Relaxed structures: CrWN2

Films of CrWN2 with (11-20) faces were cut to different thicknesses. Each has the bulk's composition, and bare surfaces. The in-plane lattice was held at the bulk's, and all atoms relaxed.

CrWN2 (R3m), spin-polarized, not the ground state, relaxed in r2SCAN:
{"group": "R3m", "cell": {"a": 2.896, "c": 15.878}, "sites": [["Cr", "3a", 0, 0, 0.001], ["N", "3a", 0, 0, 0.4152], ["N", "3a", 0, 0, 0.5848], ["W", "3a", 0, 0, 0.8325]]}

CrWN2 (R3m), spin-polarized, not the ground state, relaxed in PBEsol:
{"group": "R3m", "cell": {"a": 2.842, "c": 15.712}, "sites": [["Cr", "3a", 0, 0, 0.999], ["N", "3a", 0, 0, 0.4152], ["N", "3a", 0, 0, 0.586], ["W", "3a", 0, 0, 0.8333]]}

The (11-20) surface of CrWN2 (R3m), 4.3 Å film, spin-polarized, not the ground state, relaxed in PBEsol:
12
Lattice="5.4883 0 0 -1.472 4.6979 0 0 0 15.8423" pbc="T T F"
N -0.069 4.237 6.424
N 4.061 0.591 6.606
W 2.29 1.282 6.639
Cr -0.689 2.54 6.762
Cr 5.454 0.018 7.921
N 0.668 1.924 7.921
N 3.283 2.809 7.921
W 1.505 3.791 7.921
Cr -0.689 2.54 9.08
N 4.061 0.591 9.236
W 2.29 1.282 9.203
N -0.069 4.237 9.419

The (11-20) surface of CrWN2 (R3m), 7.1 Å film, spin-polarized, not the ground state, relaxed in r2SCAN:
20
Lattice="5.5503 -0.0132 0 -1.5 4.787 0 0 0 18.6847" pbc="T T F"
Cr -0.641 2.462 6.293
N -0.032 4.4 6.495
N 4.032 0.513 6.565
W 2.328 1.428 6.587
Cr 0.002 0.034 7.771
N 0.731 1.963 7.92
N 3.272 2.791 7.904
W 1.512 3.93 7.87
N 4.013 0.392 9.342
W 2.247 1.588 9.342
Cr -0.754 2.414 9.342
N -0.024 4.351 9.342
N 0.731 1.963 10.764
N 3.272 2.791 10.781
W 1.512 3.93 10.814
Cr 0.002 0.034 10.914
N 4.032 0.513 12.12
W 2.328 1.428 12.098
N -0.032 4.4 12.19
Cr -0.641 2.462 12.391

The (11-20) surface of CrWN2 (R3m), 7.1 Å film, spin-polarized, not the ground state, relaxed in PBEsol (doubtful):
20
Lattice="5.4883 0 0 -1.472 4.6979 0 0 0 18.6847" pbc="T T F"
N -0.041 4.258 6.412
N 4.034 0.575 6.556
W 2.266 1.351 6.612
Cr -0.705 2.508 6.746
Cr 5.454 0.015 7.701
N 0.728 1.901 7.945
N 3.282 2.786 7.928
W 1.517 3.862 7.88
N 4.034 0.392 9.342
W 2.263 1.537 9.342
Cr -0.729 2.357 9.342
N 0.017 4.27 9.342
N 0.728 1.901 10.74
N 3.282 2.786 10.756
W 1.517 3.862 10.804
Cr 5.454 0.015 10.984
Cr -0.705 2.508 11.939
N 4.034 0.575 12.129
W 2.266 1.351 12.073
N -0.041 4.258 12.272

The (11-20) surface of CrWN2 (R3m), 8.5 Å film, spin-polarized, not the ground state, relaxed in r2SCAN:
24
Lattice="5.5503 -0.0132 0 -1.5 4.787 0 0 0 20.1058" pbc="T T F"
Cr -0.651 2.473 6.207
N -0.024 4.4 6.465
N 4.031 0.517 6.553
W 2.326 1.435 6.595
Cr 0.011 0.046 7.719
W 1.519 3.916 7.835
N 3.279 2.788 7.907
N 0.74 1.961 7.95
N 4.03 0.391 9.332
Cr -0.748 2.41 9.305
N -0.029 4.355 9.32
W 2.25 1.58 9.364
W 1.5 3.974 10.742
Cr 0.002 0.017 10.801
N 0.721 1.961 10.786
N 3.28 2.785 10.774
N 4.029 0.394 12.199
N -0.01 4.354 12.155
W 2.269 1.523 12.271
Cr -0.739 2.439 12.387
W 1.576 3.828 13.511
N 0.726 2.007 13.641
N 3.281 2.91 13.553
Cr 0.099 0.079 13.898

The (11-20) surface of CrWN2 (R3m), 8.5 Å film, spin-polarized, not the ground state, relaxed in PBEsol (doubtful):
24
Lattice="5.4883 0 0 -1.472 4.6979 0 0 0 20.1058" pbc="T T F"
N -0.041 4.249 6.411
N 4.029 0.587 6.549
W 2.255 1.359 6.631
Cr -0.71 2.494 6.775
Cr 5.447 0.006 7.678
N 3.271 2.797 7.931
W 1.5 3.859 7.857
N 0.731 1.889 7.957
N 4.049 0.394 9.322
Cr -0.714 2.364 9.309
N 0.004 4.292 9.344
W 2.276 1.55 9.374
W 1.54 3.899 10.732
Cr 0.022 0.015 10.796
N 0.74 1.943 10.761
N 3.313 2.743 10.784
N -0.005 4.238 12.149
N 4.007 0.448 12.175
W 2.236 1.51 12.248
Cr 4.711 2.355 12.428
Cr 0.026 0.145 13.331
W 1.519 3.708 13.475
N 3.293 2.936 13.557
N 0.695 1.9 13.695
